Relaxed structures: HfNbCS

In HfNbCS, one Nb atom in 8 was replaced by Ti or Ta. All runs used one cell of 32 atoms, in which the atoms and the lattice relaxed.

HfNbCS (P-6m2), relaxed in r2SCAN:
{"group": "P-6m2", "cell": {"a": 3.352, "c": 11.729}, "sites": [["C", "2h", "1/3", "2/3", 0.2463], ["Hf", "2i", "2/3", "1/3", 0.3438], ["Nb", "2g", 0, 0, 0.1483], ["S", "1b", 0, 0, 0.5], ["S", "1e", "2/3", "1/3", 0]]}

HfNbCS (P-6m2), relaxed in r2SCAN+SOC:
{"group": "P-6m2", "cell": {"a": 3.351, "c": 11.727}, "sites": [["C", "2h", "1/3", "2/3", 0.2465], ["Hf", "2i", "2/3", "1/3", 0.3439], ["Nb", "2g", 0, 0, 0.1484], ["S", "1b", 0, 0, 0.5], ["S", "1e", "2/3", "1/3", 0]]}

HfNbCS (P-6m2), relaxed in HSE06:
{"group": "P-6m2", "cell": {"a": 3.334, "c": 11.7}, "sites": [["C", "2h", "1/3", "2/3", 0.245], ["Hf", "2i", "2/3", "1/3", 0.3431], ["Nb", "2g", 0, 0, 0.1472], ["S", "1b", 0, 0, 0.5], ["S", "1e", "2/3", "1/3", 0]]}

HfNbCS (P-6m2), relaxed in HISS:
{"group": "P-6m2", "cell": {"a": 3.33, "c": 11.664}, "sites": [["C", "2h", "1/3", "2/3", 0.2455], ["Hf", "2i", "2/3", "1/3", 0.3426], ["Nb", "2g", 0, 0, 0.1473], ["S", "1b", 0, 0, 0.5], ["S", "1e", "2/3", "1/3", 0]]}

Ti substituting for Nb in HfNbCS (P-6m2), 1 in 8, relaxed in r2SCAN:
{"group": "P3m1", "cell": {"a": 6.696, "c": 11.702}, "sites": [["C", "1c", "2/3", "1/3", 0.2451], ["C", "1c", "2/3", "1/3", 0.7533], ["C", "3d", 0.1634, 0.3268, 0.2445], ["C", "3d", 0.1667, 0.3335, 0.7545], ["Hf", "1b", "1/3", "2/3", 0.3437], ["Hf", "1b", "1/3", "2/3", 0.6568], ["Hf", "3d", 0.3327, 0.1664, 0.3434], ["Hf", "3d", 0.3336, 0.1668, 0.6558], ["Nb", "1a", 0, 0, 0.8521], ["Nb", "3d", 0.0038, 0.5019, 0.1485], ["Nb", "3d", 0.5016, 0.0032, 0.8525], ["S", "1a", 0, 0, 0.4999], ["S", "1b", "1/3", "2/3", 0.9997], ["S", "3d", 0.0007, 0.5003, 0.4997], ["S", "3d", 0.3307, 0.1653, 0.0019], ["Ti", "1a", 0, 0, 0.1467]]}

Ti substituting for Nb in HfNbCS (P-6m2), 1 in 8, relaxed in PBEsol:
{"group": "P3m1", "cell": {"a": 6.617, "c": 11.646}, "sites": [["C", "1c", "2/3", "1/3", 0.2443], ["C", "1c", "2/3", "1/3", 0.7547], ["C", "3d", 0.1642, 0.3283, 0.2434], ["C", "3d", 0.1667, 0.3334, 0.7554], ["Hf", "1b", "1/3", "2/3", 0.3448], ["Hf", "1b", "1/3", "2/3", 0.6554], ["Hf", "3d", 0.3325, 0.1662, 0.3444], ["Hf", "3d", 0.3335, 0.1668, 0.6547], ["Nb", "1a", 0, 0, 0.8534], ["Nb", "3d", 0.0022, 0.5011, 0.1471], ["Nb", "3d", 0.5011, 0.0022, 0.8538], ["S", "1a", 0, 0, 0.4998], ["S", "1b", "1/3", "2/3", 0.9998], ["S", "3d", 0.0005, 0.5003, 0.4997], ["S", "3d", 0.3301, 0.165, 0.002], ["Ti", "1a", 0, 0, 0.1463]]}

Ti substituting for Nb in HfNbCS (P-6m2), 1 in 8, relaxed in r2SCAN+SOC:
{"group": "P3m1", "cell": {"a": 6.693, "c": 11.7}, "sites": [["C", "1c", "2/3", "1/3", 0.2452], ["C", "1c", "2/3", "1/3", 0.7531], ["C", "3d", 0.1634, 0.3268, 0.2447], ["C", "3d", 0.1667, 0.3335, 0.7543], ["Hf", "1b", "1/3", "2/3", 0.3437], ["Hf", "1b", "1/3", "2/3", 0.6567], ["Hf", "3d", 0.3327, 0.1664, 0.3435], ["Hf", "3d", 0.3335, 0.1668, 0.6557], ["Nb", "1a", 0, 0, 0.852], ["Nb", "3d", 0.0038, 0.5019, 0.1486], ["Nb", "3d", 0.5016, 0.0033, 0.8524], ["S", "1a", 0, 0, 0.4999], ["S", "1b", "1/3", "2/3", 0.9997], ["S", "3d", 0.0007, 0.5003, 0.4997], ["S", "3d", 0.3307, 0.1653, 0.0019], ["Ti", "1a", 0, 0, 0.1468]]}

Ti substituting for Nb in HfNbCS (P-6m2), 1 in 8, relaxed in HSE06:
{"group": "P3m1", "cell": {"a": 6.661, "c": 11.674}, "sites": [["C", "1c", "2/3", "1/3", 0.2437], ["C", "1c", "2/3", "1/3", 0.7544], ["C", "3d", 0.1633, 0.3266, 0.2431], ["C", "3d", 0.1667, 0.3335, 0.7558], ["Hf", "1b", "1/3", "2/3", 0.3428], ["Hf", "1b", "1/3", "2/3", 0.6578], ["Hf", "3d", 0.3328, 0.1664, 0.3428], ["Hf", "3d", 0.3337, 0.1668, 0.6564], ["Nb", "1a", 0, 0, 0.8531], ["Nb", "3d", 0.0039, 0.502, 0.1474], ["Nb", "3d", 0.5021, 0.0042, 0.8536], ["S", "1a", 0, 0, 0.5], ["S", "1b", "1/3", "2/3", 0.9996], ["S", "3d", 0.0009, 0.5004, 0.4997], ["S", "3d", 0.3305, 0.1652, 0.002], ["Ti", "1a", 0, 0, 0.1462]]}

Ti substituting for Nb in HfNbCS (P-6m2), 1 in 8, relaxed in HISS:
{"group": "P3m1", "cell": {"a": 6.653, "c": 11.638}, "sites": [["C", "1c", "2/3", "1/3", 0.2441], ["C", "1c", "2/3", "1/3", 0.7538], ["C", "3d", 0.1628, 0.3256, 0.2434], ["C", "3d", 0.1668, 0.3335, 0.7555], ["Hf", "1b", "1/3", "2/3", 0.342], ["Hf", "1b", "1/3", "2/3", 0.6583], ["Hf", "3d", 0.3329, 0.1665, 0.3424], ["Hf", "3d", 0.3336, 0.1668, 0.657], ["Nb", "1a", 0, 0, 0.8527], ["Nb", "3d", 0.0044, 0.5022, 0.1477], ["Nb", "3d", 0.5023, 0.0046, 0.8532], ["S", "1a", 0, 0, 0.5], ["S", "1b", "1/3", "2/3", 0.9996], ["S", "3d", 0.001, 0.5005, 0.4997], ["S", "3d", 0.3306, 0.1653, 0.002], ["Ti", "1a", 0, 0, 0.1468]]}

Ta substituting for Nb in HfNbCS (P-6m2), 1 in 8, relaxed in r2SCAN:
{"group": "P3m1", "cell": {"a": 6.702, "c": 11.724}, "sites": [["C", "1c", "2/3", "1/3", 0.2469], ["C", "1c", "2/3", "1/3", 0.7542], ["C", "3d", 0.1647, 0.3294, 0.2452], ["C", "3d", 0.1668, 0.3335, 0.7537], ["Hf", "1b", "1/3", "2/3", 0.3419], ["Hf", "1b", "1/3", "2/3", 0.6559], ["Hf", "3d", 0.3335, 0.1667, 0.6563], ["Hf", "3d", 0.3342, 0.1671, 0.3443], ["Nb", "1a", 0, 0, 0.8515], ["Nb", "3d", 0.0009, 0.5005, 0.8517], ["Nb", "3d", 0.5008, 0.0015, 0.1483], ["S", "1a", 0, 0, 0.5001], ["S", "1b", "1/3", "2/3", 0.0001], ["S", "3d", 0.0006, 0.5003, 0.4998], ["S", "3d", 0.3321, 0.166, 0.0009], ["Ta", "1a", 0, 0, 0.1488]]}

Ta substituting for Nb in HfNbCS (P-6m2), 1 in 8, relaxed in PBEsol:
{"group": "P3m1", "cell": {"a": 6.626, "c": 11.67}, "sites": [["C", "1c", "2/3", "1/3", 0.2458], ["C", "1c", "2/3", "1/3", 0.755], ["C", "3d", 0.1653, 0.3306, 0.2445], ["C", "3d", 0.1668, 0.3335, 0.7547], ["Hf", "1b", "1/3", "2/3", 0.3435], ["Hf", "1b", "1/3", "2/3", 0.6549], ["Hf", "3d", 0.3335, 0.1667, 0.6552], ["Hf", "3d", 0.3339, 0.167, 0.3453], ["Nb", "1a", 0, 0, 0.8526], ["Nb", "3d", 0.0005, 0.5002, 0.8528], ["Nb", "3d", 0.5006, 0.0011, 0.1472], ["S", "1a", 0, 0, 0.5001], ["S", "1b", "1/3", "2/3", 0.0001], ["S", "3d", 0.0005, 0.5002, 0.4999], ["S", "3d", 0.3325, 0.1662, 0.0006], ["Ta", "1a", 0, 0, 0.1477]]}

Ta substituting for Nb in HfNbCS (P-6m2), 1 in 8, relaxed in r2SCAN+SOC:
{"group": "P3m1", "cell": {"a": 6.699, "c": 11.722}, "sites": [["C", "1c", "2/3", "1/3", 0.2471], ["C", "1c", "2/3", "1/3", 0.754], ["C", "3d", 0.1647, 0.3293, 0.2454], ["C", "3d", 0.1668, 0.3335, 0.7535], ["Hf", "1b", "1/3", "2/3", 0.3419], ["Hf", "1b", "1/3", "2/3", 0.6558], ["Hf", "3d", 0.3335, 0.1667, 0.6562], ["Hf", "3d", 0.3342, 0.1671, 0.3444], ["Nb", "1a", 0, 0, 0.8514], ["Nb", "3d", 0.0009, 0.5005, 0.8516], ["Nb", "3d", 0.5008, 0.0015, 0.1484], ["S", "1a", 0, 0, 0.5001], ["S", "1b", "1/3", "2/3", 0.0001], ["S", "3d", 0.0006, 0.5003, 0.4998], ["S", "3d", 0.332, 0.166, 0.0009], ["Ta", "1a", 0, 0, 0.1489]]}

Ta substituting for Nb in HfNbCS (P-6m2), 1 in 8, relaxed in HSE06:
{"group": "P3m1", "cell": {"a": 6.668, "c": 11.699}, "sites": [["C", "1c", "2/3", "1/3", 0.2458], ["C", "1c", "2/3", "1/3", 0.7555], ["C", "3d", 0.1649, 0.3299, 0.2441], ["C", "3d", 0.1668, 0.3336, 0.7549], ["Hf", "1b", "1/3", "2/3", 0.3412], ["Hf", "1b", "1/3", "2/3", 0.6566], ["Hf", "3d", 0.3335, 0.1667, 0.6571], ["Hf", "3d", 0.3342, 0.1671, 0.3437], ["Nb", "1a", 0, 0, 0.8526], ["Nb", "3d", 0.001, 0.5005, 0.8527], ["Nb", "3d", 0.501, 0.0019, 0.1472], ["S", "1a", 0, 0, 0.5001], ["S", "1b", "1/3", "2/3", 0.0001], ["S", "3d", 0.0006, 0.5003, 0.4999], ["S", "3d", 0.3326, 0.1663, 0.0006], ["Ta", "1a", 0, 0, 0.1475]]}

Ta substituting for Nb in HfNbCS (P-6m2), 1 in 8, relaxed in HISS:
{"group": "P3m1", "cell": {"a": 6.659, "c": 11.663}, "sites": [["C", "1c", "2/3", "1/3", 0.2465], ["C", "1c", "2/3", "1/3", 0.7551], ["C", "3d", 0.1646, 0.3292, 0.2445], ["C", "3d", 0.1668, 0.3336, 0.7544], ["Hf", "1b", "1/3", "2/3", 0.3403], ["Hf", "1b", "1/3", "2/3", 0.657], ["Hf", "3d", 0.3335, 0.1667, 0.6576], ["Hf", "3d", 0.3344, 0.1672, 0.3434], ["Nb", "1a", 0, 0, 0.8525], ["Nb", "3d", 0.0014, 0.5007, 0.8526], ["Nb", "3d", 0.5012, 0.0025, 0.1473], ["S", "1a", 0, 0, 0.5001], ["S", "1b", "1/3", "2/3", 0.0002], ["S", "3d", 0.0007, 0.5004, 0.4999], ["S", "3d", 0.3326, 0.1663, 0.0006], ["Ta", "1a", 0, 0, 0.1475]]}
